Relaxed structures: BiSbTe3

A uniaxial stress strained BiSbTe3 along [11-20]. Positive strain is tensile. The atoms and the rest of the lattice relaxed, so that the only stress is the imposed one.

BiSbTe3 (R3m), -1.5% uniaxial strain along [11-20], relaxed in PBE+D3(BJ) (Quantum ESPRESSO):
{"group": "Cm", "cell": {"a": 7.528, "b": 4.265, "c": 10.395, "beta": 104.52}, "sites": [["Bi", "2a", 0.1006, 0.5, 0.8019], ["Sb", "2a", 0.3997, 0, 0.1995], ["Te", "2a", 0.0022, 0, 0.0065], ["Te", "2a", 0.2082, 0, 0.6245], ["Te", "2a", 0.2893, 0.5, 0.3676]]}

BiSbTe3 (R3m), -3% uniaxial strain along [11-20], relaxed in PBE+D3(BJ) (Quantum ESPRESSO):
{"group": "Cm", "cell": {"a": 7.557, "b": 4.2, "c": 10.473, "beta": 105.01}, "sites": [["Bi", "2a", 0.1007, 0.5, 0.8019], ["Sb", "2a", 0.3997, 0, 0.1995], ["Te", "2a", 0.0021, 0, 0.0064], ["Te", "2a", 0.2079, 0, 0.6244], ["Te", "2a", 0.2897, 0.5, 0.3678]]}

BiSbTe3 (R3m), -4.5% uniaxial strain along [11-20], relaxed in PBE+D3(BJ) (Quantum ESPRESSO):
{"group": "Cm", "cell": {"a": 7.589, "b": 4.135, "c": 10.551, "beta": 105.5}, "sites": [["Bi", "2a", 0.1009, 0.5, 0.802], ["Sb", "2a", 0.3993, 0, 0.1995], ["Te", "2a", 0.0021, 0, 0.0064], ["Te", "2a", 0.2078, 0, 0.6243], ["Te", "2a", 0.2899, 0.5, 0.3678]]}

BiSbTe3 (R3m), -4.5% uniaxial strain along [11-20], other dimensions held, relaxed in PBE+D3(BJ) (Quantum ESPRESSO):
{"group": "Cm", "cell": {"a": 7.499, "b": 4.135, "c": 10.307, "beta": 104.03}, "sites": [["Bi", "2a", 0.1027, 0.5, 0.8008], ["Sb", "2a", 0.397, 0, 0.2008], ["Te", "2a", 0.0024, 0, 0.0066], ["Te", "2a", 0.2128, 0, 0.6202], ["Te", "2a", 0.2851, 0.5, 0.3716]]}
